Ag2CuSn (Fm-3m)

The starting structure is that of Ni2CuSn (Fm-3m), with Ni replaced by Ag.

How was it computed?
We optimised the atoms and lattice with plane-wave PBEsol in VASP, keeping the symmetry. For comparison we relaxed it with the machine-learned potential MACE-MPA-0.

Computing times, on virtual CPUs of a shared server
Method | k-points | One run
PBEsol (VASP) | 10×10×10 | 47 s on 1 CPU
MS2 (VASP) | 10×10×10 | 4.7 min on 1 CPU
MACE-MPA-0 | n/a | under 1 s on 1 CPU
One run is the wall time to compute the 4-atom cell from scratch, at fixed geometry with those k-points, plus any analysis of its bands, orbitals and charges, which differs between methods.

A machine-learned potential finds that this structure, once disturbed, distorts and gains at least 69 meV per atom. The density of states is a broadened average over interpolated bands, and can be 20% or more from the value at the Fermi level itself. The Fermi velocity is from interpolated bands, which at times puts it 10 to 20% too low.

Where are the atoms?
The crystal is cubic, Fm-3m (No. 225), with a = 6.478 Å. Its sites are Cu 4a (0, 0, 0); Ag 8c (1/4, 1/4, 1/4); Sn 4b (0, 0, 1/2).

What is known of its stability?
At 0 K, PBEsol finds almost no stiffness against one strain. In PBEsol it is unstable against its elements.

What does the calculation predict?
Property | Method and value
Formation energy (eV/atom) | PBEsol gives 0.085, MACE-MPA-0 gives 0.099
Volume per atom (Å³) | PBEsol gives 16.99, MACE-MPA-0 gives 17.94
Density of states at E_F (states/eV per atom) | PBEsol gives 0.22
Highest phonon at Γ (cm⁻¹) | MACE-MPA-0 gives 139
Mean Fermi velocity (10⁵ m/s) | PBEsol gives 11.9

It has no band gap in PBEsol.